Computed properties of Ta4Ru5Al (P4/mmm)

The starting structure is a calculated one from the Alexandria database (agm006112978).

Method
Structure relaxed by r2SCAN in the program VASP. Relaxed separately: PBEsol (VASP), the machine-learned potential PET-OMat-S and BEEF-vdW (VASP).

Computing times, on virtual CPUs of a shared AMD EPYC server
Method | k-points | One run
r2SCAN (VASP) | 11×11×2 | 4.8 min on 2 CPUs
PBEsol (VASP) | 11×11×2 | 3.8 min on 1 CPU
BEEF-vdW (VASP) | 11×11×2 | 3.4 min on 2 CPUs
rSCAN (VASP) | 11×11×2 | 9.5 min on 1 CPU
PET-OMat-S | n/a | under 1 s on 1 CPU
One run is the wall time to compute the 10-atom cell from scratch, at fixed geometry with those k-points, plus any analysis of its bands, orbitals and charges, which differs between methods.

A machine-learned potential finds that this structure, once disturbed, distorts and gains at least 8 meV per atom. BEEF-vdW is a GGA with nonlocal correlation for dispersion forces, fitted with surface chemistry in mind. The density of states is a broadened average over interpolated bands, and can be 20% or more from the value at the Fermi level itself.

Structure
The crystal is tetragonal (P4/mmm). Its primitive cell in fractional coordinates:
a, b, c = 3.067, 3.067, 16.282 Å; α, β, γ = 90°, 90°, 90°
Al 0 0 0.5
Ru 0.5 0.5 0
Ru 0.5 0.5 0.2129
Ru 0.5 0.5 0.7871
Ru 0.5 0.5 0.4074
Ru 0.5 0.5 0.5926
Ta 0 0 0.1047
Ta 0 0 0.8953
Ta 0 0 0.3111
Ta 0 0 0.6889

Properties
Formation energy (eV/atom): r2SCAN gives −0.500, PBEsol gives −0.424, PET-OMat-S gives −0.438, BEEF-vdW gives −0.454
Volume per atom (Å³): r2SCAN gives 15.32, PBEsol gives 15.06, PET-OMat-S gives 15.50, BEEF-vdW gives 15.61
Bulk modulus (GPa): PET-OMat-S gives 233
Density of states at E_F (states/eV per atom): r2SCAN gives 0.69, PBEsol gives 0.76, BEEF-vdW gives 0.78

It has no band gap in r2SCAN, and the states at the Fermi level are mainly Ru d and Ta d.

Stability
At 0 K, PET-OMat-S finds it unstable, with imaginary vibration at the zone centre (down to 53i cm⁻¹).